Relaxed structures: Sn3PbSi2

Biaxial strain was applied to Sn3PbSi2 in the (100) plane. Positive strain is tensile. Indices refer to the conventional cell of the ordered crystal (Imm2). On the tetragonal axes of the simpler crystal in which Pb and Sn aren't told apart, (100) is of the type {100}. The atoms and the rest of the lattice relaxed, so that the only stress is the imposed one.

Sn3PbSi2 (Imm2), relaxed in BEEF-vdW (VASP):
{"group": "Imm2", "cell": {"a": 4.454, "b": 4.513, "c": 19.341}, "sites": [["Pb", "2b", 0, 0.5, 0.9058], ["Si", "2a", 0, 0, 0.1719], ["Si", "2a", 0, 0, 0.8251], ["Sn", "2a", 0, 0, 0.5043], ["Sn", "2b", 0, 0.5, 0.248], ["Sn", "2b", 0, 0.5, 0.5948]]}

Sn3PbSi2 (Imm2), +1.2% biaxial strain in the (100) plane, relaxed in r2SCAN (our DFT code):
{"group": "Imm2", "cell": {"a": 4.365, "b": 4.484, "c": 19.116}, "sites": [["Pb", "2b", 0, 0.5, 0.9064], ["Si", "2a", 0, 0, 0.1717], ["Si", "2a", 0, 0, 0.8264], ["Sn", "2a", 0, 0, 0.5041], ["Sn", "2b", 0, 0.5, 0.248], ["Sn", "2b", 0, 0.5, 0.5934]]}

Sn3PbSi2 (Imm2), +1.2% biaxial strain in the (100) plane, relaxed in PBEsol (our DFT code):
{"group": "Imm2", "cell": {"a": 4.335, "b": 4.47, "c": 19.066}, "sites": [["Pb", "2b", 0, 0.5, 0.9059], ["Si", "2a", 0, 0, 0.172], ["Si", "2a", 0, 0, 0.8264], ["Sn", "2a", 0, 0, 0.5044], ["Sn", "2b", 0, 0.5, 0.2478], ["Sn", "2b", 0, 0.5, 0.5935]]}

Sn3PbSi2 (Imm2), +1.2% biaxial strain in the (100) plane, relaxed in BEEF-vdW (VASP):
{"group": "Imm2", "cell": {"a": 4.412, "b": 4.567, "c": 19.573}, "sites": [["Pb", "2b", 0, 0.5, 0.9048], ["Si", "2a", 0, 0, 0.1725], ["Si", "2a", 0, 0, 0.8253], ["Sn", "2a", 0, 0, 0.5054], ["Sn", "2b", 0, 0.5, 0.2474], ["Sn", "2b", 0, 0.5, 0.5946]]}

Sn3PbSi2 (Imm2), +1.2% biaxial strain in the (100) plane, relaxed in HSE06 (our DFT code):
{"group": "Imm2", "cell": {"a": 4.368, "b": 4.471, "c": 19.032}, "sites": [["Pb", "2b", 0, 0.5, 0.9067], ["Si", "2a", 0, 0, 0.1716], ["Si", "2a", 0, 0, 0.8266], ["Sn", "2a", 0, 0, 0.5036], ["Sn", "2b", 0, 0.5, 0.2482], ["Sn", "2b", 0, 0.5, 0.5933]]}

Sn3PbSi2 (Imm2), +2.4% biaxial strain in the (100) plane, relaxed in r2SCAN (our DFT code):
{"group": "Imm2", "cell": {"a": 4.333, "b": 4.537, "c": 19.343}, "sites": [["Pb", "2b", 0, 0.5, 0.9058], ["Si", "2a", 0, 0, 0.1721], ["Si", "2a", 0, 0, 0.8267], ["Sn", "2a", 0, 0, 0.5048], ["Sn", "2b", 0, 0.5, 0.2475], ["Sn", "2b", 0, 0.5, 0.593]]}

Sn3PbSi2 (Imm2), +2.4% biaxial strain in the (100) plane, relaxed in PBEsol (our DFT code):
{"group": "Imm2", "cell": {"a": 4.293, "b": 4.523, "c": 19.292}, "sites": [["Pb", "2b", 0, 0.5, 0.9049], ["Si", "2a", 0, 0, 0.1726], ["Si", "2a", 0, 0, 0.8266], ["Sn", "2a", 0, 0, 0.5054], ["Sn", "2b", 0, 0.5, 0.2472], ["Sn", "2b", 0, 0.5, 0.5933]]}

Sn3PbSi2 (Imm2), +2.4% biaxial strain in the (100) plane, relaxed in BEEF-vdW (VASP):
{"group": "Imm2", "cell": {"a": 4.368, "b": 4.621, "c": 19.805}, "sites": [["Pb", "2a", 0, 0, 0.9037], ["Si", "2b", 0, 0.5, 0.173], ["Si", "2b", 0, 0.5, 0.8252], ["Sn", "2a", 0, 0, 0.2469], ["Sn", "2a", 0, 0, 0.5947], ["Sn", "2b", 0, 0.5, 0.5065]]}

Sn3PbSi2 (Imm2), +2.4% biaxial strain in the (100) plane, relaxed in HSE06 (our DFT code):
{"group": "Imm2", "cell": {"a": 4.337, "b": 4.524, "c": 19.258}, "sites": [["Pb", "2a", 0, 0, 0.9062], ["Si", "2b", 0, 0.5, 0.172], ["Si", "2b", 0, 0.5, 0.8269], ["Sn", "2a", 0, 0, 0.2477], ["Sn", "2a", 0, 0, 0.5929], ["Sn", "2b", 0, 0.5, 0.5043]]}

Sn3PbSi2 (Imm2), +3.6% biaxial strain in the (100) plane, relaxed in r2SCAN (our DFT code):
{"group": "Imm2", "cell": {"a": 4.296, "b": 4.591, "c": 19.57}, "sites": [["Pb", "2b", 0, 0.5, 0.9049], ["Si", "2a", 0, 0, 0.1726], ["Si", "2a", 0, 0, 0.8267], ["Sn", "2a", 0, 0, 0.5058], ["Sn", "2b", 0, 0.5, 0.2471], ["Sn", "2b", 0, 0.5, 0.593]]}

Sn3PbSi2 (Imm2), +3.6% biaxial strain in the (100) plane, relaxed in PBEsol (our DFT code):
{"group": "Imm2", "cell": {"a": 4.249, "b": 4.576, "c": 19.518}, "sites": [["Pb", "2b", 0, 0.5, 0.9039], ["Si", "2a", 0, 0, 0.1731], ["Si", "2a", 0, 0, 0.8266], ["Sn", "2a", 0, 0, 0.5065], ["Sn", "2b", 0, 0.5, 0.2466], ["Sn", "2b", 0, 0.5, 0.5933]]}

Sn3PbSi2 (Imm2), +3.6% biaxial strain in the (100) plane, relaxed in BEEF-vdW (VASP):
{"group": "Imm2", "cell": {"a": 4.324, "b": 4.675, "c": 20.037}, "sites": [["Pb", "2b", 0, 0.5, 0.9025], ["Si", "2a", 0, 0, 0.1735], ["Si", "2a", 0, 0, 0.8251], ["Sn", "2a", 0, 0, 0.5077], ["Sn", "2b", 0, 0.5, 0.2463], ["Sn", "2b", 0, 0.5, 0.5949]]}

Sn3PbSi2 (Imm2), +3.6% biaxial strain in the (100) plane, relaxed in HSE06 (our DFT code):
{"group": "Imm2", "cell": {"a": 4.304, "b": 4.577, "c": 19.483}, "sites": [["Pb", "2a", 0, 0, 0.9055], ["Si", "2b", 0, 0.5, 0.1723], ["Si", "2b", 0, 0.5, 0.8271], ["Sn", "2a", 0, 0, 0.2473], ["Sn", "2a", 0, 0, 0.5927], ["Sn", "2b", 0, 0.5, 0.5052]]}

Sn3PbSi2 (Imm2), +3.6% biaxial strain in the (100) plane, other dimensions held, relaxed in r2SCAN (our DFT code):
{"group": "Imm2", "cell": {"a": 4.397, "b": 4.591, "c": 19.57}, "sites": [["Pb", "2b", 0, 0.5, 0.906], ["Si", "2a", 0, 0, 0.172], ["Si", "2a", 0, 0, 0.8264], ["Sn", "2a", 0, 0, 0.5049], ["Sn", "2b", 0, 0.5, 0.2476], ["Sn", "2b", 0, 0.5, 0.5932]]}

Sn3PbSi2 (Imm2), +3.6% biaxial strain in the (100) plane, other dimensions held, relaxed in PBEsol (our DFT code):
{"group": "Imm2", "cell": {"a": 4.376, "b": 4.576, "c": 19.518}, "sites": [["Pb", "2b", 0, 0.5, 0.9052], ["Si", "2a", 0, 0, 0.1723], ["Si", "2a", 0, 0, 0.8262], ["Sn", "2a", 0, 0, 0.5054], ["Sn", "2b", 0, 0.5, 0.2473], ["Sn", "2b", 0, 0.5, 0.5936]]}

Sn3PbSi2 (Imm2), +3.6% biaxial strain in the (100) plane, other dimensions held, relaxed in BEEF-vdW (VASP):
{"group": "Imm2", "cell": {"a": 4.454, "b": 4.675, "c": 20.037}, "sites": [["Pb", "2a", 0, 0, 0.9038], ["Si", "2b", 0, 0.5, 0.1728], ["Si", "2b", 0, 0.5, 0.8247], ["Sn", "2a", 0, 0, 0.247], ["Sn", "2a", 0, 0, 0.5951], ["Sn", "2b", 0, 0.5, 0.5067]]}

Sn3PbSi2 (Imm2), +3.6% biaxial strain in the (100) plane, other dimensions held, relaxed in HSE06 (our DFT code):
{"group": "Imm2", "cell": {"a": 4.397, "b": 4.577, "c": 19.483}, "sites": [["Pb", "2a", 0, 0, 0.9063], ["Si", "2b", 0, 0.5, 0.1718], ["Si", "2b", 0, 0.5, 0.8267], ["Sn", "2a", 0, 0, 0.2477], ["Sn", "2a", 0, 0, 0.593], ["Sn", "2b", 0, 0.5, 0.5044]]}
